Relaxed structures: MgLa12In3

One point defect at a time was put into MgLa12In3: La vacancy (site 1 of 5); La vacancy (site 4 of 5). The perfect cell has 32 atoms. Its lattice was held, and the atoms relaxed.

A neutral La vacancy (site 1 of 5) in MgLa12In3 (P4/mmm), 32-atom cell, relaxed in r2SCAN:
31
Lattice="-5.0985 5.0985 0 -5.0985 -5.0985 0 5.0985 0 20.278" pbc="T T T"
La -5.098 -0.002 -0.002
La -5.098 -3.125 2.26
La -5.098 3.122 2.26
La -7.203 -0.002 2.612
La -2.993 -0.002 2.612
In -2.549 -2.551 4.971
La -5.098 -0.002 5.048
La 0 -0.002 5
In -2.549 2.548 4.971
La -5.098 -2.551 7.584
La -7.669 -0.002 7.558
La -2.527 -0.002 7.558
La -5.098 2.548 7.584
In -2.549 -2.551 10.134
La -5.098 -0.002 10.117
In -2.549 2.548 10.134
La 0 -0.002 10.151
La 0 -2.575 12.712
La -2.549 -0.002 12.681
La 2.549 -0.002 12.681
La 0 2.572 12.712
La 0 -0.002 15.218
In -2.549 -2.551 15.297
La -5.098 -0.002 15.269
In -2.549 2.548 15.297
La 0 -2.104 17.657
La 0 2.101 17.657
La -3.122 -0.002 18.007
La 3.123 -0.002 18.007
Mg -2.549 2.548 20.273
Mg 2.55 2.548 20.273

A neutral La vacancy (site 1 of 5) in MgLa12In3 (P4/mmm), 32-atom cell, relaxed in PBEsol:
31
Lattice="-4.9936 4.9936 0 -4.9936 -4.9936 0 4.9936 0 19.8193" pbc="T T T"
La -4.993 -2.899 2.324
La -4.993 2.896 2.324
La -7.215 -0.002 2.496
La -2.771 -0.002 2.496
In -2.496 -2.498 4.851
La -4.993 -0.002 4.877
La 0 -0.002 4.923
In -2.496 2.495 4.851
La -4.993 -2.505 7.397
La -7.469 -0.002 7.395
La -2.517 -0.002 7.395
La -4.993 2.502 7.397
In -2.496 -2.498 9.905
La -4.993 -0.002 9.92
La 0 -0.002 9.891
In -2.496 2.495 9.905
La 0 -2.474 12.414
La -2.506 -0.002 12.413
La 2.506 -0.002 12.413
La 0 2.471 12.414
La -4.993 -0.002 14.886
La 0 -0.002 14.934
In -2.496 -2.498 14.958
In -2.496 2.495 14.958
La 0 -2.221 17.314
La 0 2.218 17.314
La -2.901 -0.002 17.485
La 2.901 -0.002 17.485
La 0 -0.002 19.814
Mg -2.496 2.495 19.815
Mg 2.497 2.495 19.815

A neutral La vacancy (site 4 of 5) in MgLa12In3 (P4/mmm), 32-atom cell, relaxed in r2SCAN:
31
Lattice="-5.0985 5.0985 0 -5.0985 -5.0985 0 5.0985 0 20.278" pbc="T T T"
La -5.099 -4.858 0.228
La -5.099 -0.24 0.228
La -5.099 2.549 2.533
La -7.648 0 2.606
La -2.549 0 2.606
La -5.099 -0.193 4.858
La 0 0.193 4.858
In -2.426 -2.549 5.111
In -2.673 2.549 5.111
La -7.648 0 7.504
La -2.549 0 7.504
La -5.099 2.549 7.649
La -5.099 -2.549 7.69
In -2.532 -2.549 10.119
In -2.566 2.549 10.119
La -5.099 0.002 10.196
La 0 -0.002 10.196
La 0 2.549 12.614
La 0 -2.549 12.658
La -2.549 0 12.677
La 2.549 0 12.677
In -2.561 -2.549 15.197
La -5.099 -0.036 15.165
La 0 0.036 15.165
In -2.538 2.549 15.197
La 0 -2.549 17.568
La 0 2.549 17.678
La -2.549 0 17.806
La 2.549 0 17.806
Mg -2.382 2.549 20.271
Mg 2.382 2.549 20.271

A neutral La vacancy (site 4 of 5) in MgLa12In3 (P4/mmm), 32-atom cell, relaxed in PBEsol:
31
Lattice="-4.9936 4.9936 0 -4.9936 -4.9936 0 4.9936 0 19.8193" pbc="T T T"
Mg -7.361 2.497 0.011
Mg -2.627 2.497 0.011
La -4.994 -4.793 0.209
La -4.994 -0.201 0.209
La -7.49 0 2.543
La -2.497 0 2.543
La -4.994 2.497 2.485
La -4.994 -0.173 4.764
La 0 0.173 4.764
In -2.392 -2.497 4.959
In -2.601 2.497 4.959
La -7.49 0 7.358
La -2.497 0 7.358
La -4.994 2.497 7.439
La -4.994 -2.497 7.475
In -2.482 -2.497 9.892
La -4.994 0.01 9.917
La 0 -0.01 9.917
In -2.511 2.497 9.892
La 0 2.497 12.342
La 0 -2.497 12.385
La -2.497 0 12.381
La 2.497 0 12.381
In -2.509 -2.497 14.86
La -4.994 -0.032 14.857
La 0 0.032 14.857
In -2.484 2.497 14.86
La 0 -2.497 17.239
La 0 2.497 17.345
La -2.497 0 17.366
La 2.497 0 17.366
